Relaxed structures: TiMoN2

Biaxial strain was applied to TiMoN2 in the (10-10) plane. Positive strain is tensile. The atoms and the rest of the lattice relaxed, so that the only stress is the imposed one.

TiMoN2 (P-6m2), -1% biaxial strain in the (10-10) plane, relaxed in PBEsol (GPAW):
{"group": "Amm2", "cell": {"a": 5.474, "b": 2.811, "c": 4.947}, "sites": [["Mo", "2a", 0, 0, 0.6662], ["N", "4c", 0.246, 0, 0.3339], ["Ti", "2b", 0.5, 0, 0.666]]}

TiMoN2 (P-6m2), -2% biaxial strain in the (10-10) plane, relaxed in PBEsol (GPAW):
{"group": "Amm2", "cell": {"a": 5.418, "b": 2.783, "c": 4.977}, "sites": [["Mo", "2a", 0, 0, 0.6657], ["N", "4c", 0.247, 0, 0.3345], ["Ti", "2b", 0.5, 0, 0.6652]]}

TiMoN2 (P-6m2), -3% biaxial strain in the (10-10) plane, relaxed in PBEsol (GPAW):
{"group": "Amm2", "cell": {"a": 5.363, "b": 2.754, "c": 5.01}, "sites": [["Mo", "2a", 0, 0, 0.6651], ["N", "4c", 0.248, 0, 0.3352], ["Ti", "2b", 0.5, 0, 0.6644]]}

TiMoN2 (P-6m2), -3% biaxial strain in the (10-10) plane, other dimensions held, relaxed in PBEsol (GPAW):
{"group": "Amm2", "cell": {"a": 5.363, "b": 2.754, "c": 4.918}, "sites": [["Mo", "2a", 0, 0, 0.6656], ["N", "4c", 0.2482, 0, 0.3347], ["Ti", "2b", 0.5, 0, 0.665]]}
